Crystal record: AlTeSe (P1)

AlTeSe was derived from ScTe2 (Immm) by replacing 50% of the Te by Se in an ordered pattern, then replacing Sc by Al.

Method
We optimised the atoms and lattice with plane-wave PBEsol in our DFT code. We then ran the hybrid HSE06 (VASP) on the result.

Computing times, on virtual CPUs of a shared AMD EPYC server
Method | k-points | One run
PBEsol (our DFT code) | 11×8×6 | 2.3 min on 1 CPU
HSE06 (VASP) | 10×8×6 | not given
One run is the wall time to compute the 6-atom cell from scratch, at fixed geometry with those k-points, plus any analysis of its bands, orbitals and charges, which differs between methods. HSE06 (VASP) takes its exact exchange from every second k-point along each axis.

The cell's proportions changed by 27% as it relaxed. Spin-orbit coupling is left out of the properties listed below, though the crystal holds Te.

Structure
The crystal is triclinic (P1). Its primitive cell in POSCAR format:
AlTeSe
1.0
3.7726 0.1008 0.0501
0.152 5.5078 -0.6006
-1.8865 -3.4563 7.3254
Al Te Se
2 2 2
Direct
0.2889 0.4115 0.6598
0.7322 0.6495 0.3683
0.1196 0.3431 0.0848
0.6292 0.1427 0.3671
0.9018 0.6121 0.9017
0.3283 0.8412 0.6184

Stability
At 0 K, PBEsol finds it unstable against strain.

Properties
Property | PBEsol | HSE06
Band gap (eV) | 0.13 | 0.72
Formation energy (eV/atom) | −0.445 | n/a
Volume per atom (Å³) | 24.15 | n/a
Highest TO phonon at Γ (cm⁻¹) | 327 | n/a

SG4 in the program VASP has no result, as its relaxation didn't settle in 14 steps. r2SCAN in our DFT code has no result, as it relaxes the crystal to another structure.